Relaxed structures: La2YSn

One point defect at a time was put into La2YSn: Y vacancy; Y-on-Sn antisite. The perfect cell has 32 atoms. Its lattice was held, and the atoms relaxed.

La2YSn (P4/mmm), relaxed in PBEsol:
{"group": "P4/mmm", "cell": {"a": 4.786, "c": 5.068}, "sites": [["La", "2e", 0, 0.5, 0.5], ["Sn", "1c", 0.5, 0.5, 0], ["Y", "1a", 0, 0, 0]]}

La2YSn (P4/mmm), relaxed in r2SCAN+D3(BJ)-ATM:
{"group": "P4/mmm", "cell": {"a": 4.828, "c": 5.181}, "sites": [["La", "2e", 0, 0.5, 0.5], ["Sn", "1c", 0.5, 0.5, 0], ["Y", "1a", 0, 0, 0]]}

A neutral Y vacancy in La2YSn (P4/mmm), 32-atom cell, relaxed in r2SCAN:
{"group": "I4/mmm", "cell": {"a": 13.747, "c": 10.399}, "sites": [["La", "16k", 0.1254, 0.3746, 0.25], ["La", "16m", 0.1203, 0.1203, 0.2292], ["Sn", "8i", 0, 0.2599, 0], ["Sn", "8j", 0, 0.2443, 0.5], ["Y", "2b", 0, 0, 0.5], ["Y", "4c", 0, 0.5, 0], ["Y", "8h", 0.2414, 0.2414, 0.5]]}

A neutral Y vacancy in La2YSn (P4/mmm), 32-atom cell, relaxed in PBEsol:
{"group": "I4/mmm", "cell": {"a": 13.536, "c": 10.136}, "sites": [["La", "16k", 0.1259, 0.3741, 0.25], ["La", "16m", 0.1196, 0.1196, 0.2316], ["Sn", "8i", 0, 0.2587, 0], ["Sn", "8j", 0, 0.2449, 0.5], ["Y", "2b", 0, 0, 0.5], ["Y", "4c", 0, 0.5, 0], ["Y", "8h", 0.2434, 0.2434, 0.5]]}

A neutral Y vacancy in La2YSn (P4/mmm), 32-atom cell, relaxed in r2SCAN+D3(BJ)-ATM:
{"group": "I4/mmm", "cell": {"a": 13.657, "c": 10.361}, "sites": [["La", "16k", 0.1254, 0.3746, 0.25], ["La", "16m", 0.1201, 0.1201, 0.2295], ["Sn", "8i", 0, 0.2594, 0], ["Sn", "8j", 0, 0.2445, 0.5], ["Y", "2b", 0, 0, 0.5], ["Y", "4c", 0, 0.5, 0], ["Y", "8h", 0.2419, 0.2419, 0.5]]}

A neutral Y-on-Sn antisite in La2YSn (P4/mmm), 32-atom cell, relaxed in r2SCAN:
{"group": "I4/mmm", "cell": {"a": 13.747, "c": 10.399}, "sites": [["La", "16k", 0.1251, 0.3749, 0.25], ["La", "16m", 0.1257, 0.1257, 0.2513], ["Sn", "2b", 0, 0, 0.5], ["Sn", "4c", 0, 0.5, 0], ["Sn", "8h", 0.2488, 0.2488, 0], ["Y", "2a", 0, 0, 0], ["Y", "8i", 0, 0.2589, 0], ["Y", "8j", 0, 0.2485, 0.5]]}

A neutral Y-on-Sn antisite in La2YSn (P4/mmm), 32-atom cell, relaxed in PBEsol:
{"group": "I4/mmm", "cell": {"a": 13.536, "c": 10.136}, "sites": [["La", "16k", 0.1257, 0.3743, 0.25], ["La", "16m", 0.1266, 0.1266, 0.2526], ["Sn", "2b", 0, 0, 0.5], ["Sn", "4c", 0, 0.5, 0], ["Sn", "8h", 0.2489, 0.2489, 0], ["Y", "2a", 0, 0, 0], ["Y", "8i", 0, 0.2578, 0], ["Y", "8j", 0, 0.2485, 0.5]]}

A neutral Y-on-Sn antisite in La2YSn (P4/mmm), 32-atom cell, relaxed in r2SCAN+D3(BJ)-ATM:
{"group": "I4/mmm", "cell": {"a": 13.657, "c": 10.361}, "sites": [["La", "16k", 0.1255, 0.3745, 0.25], ["La", "16m", 0.1256, 0.1256, 0.251], ["Sn", "2b", 0, 0, 0.5], ["Sn", "4c", 0, 0.5, 0], ["Sn", "8h", 0.2489, 0.2489, 0], ["Y", "2a", 0, 0, 0], ["Y", "8i", 0, 0.2593, 0], ["Y", "8j", 0, 0.2482, 0.5]]}
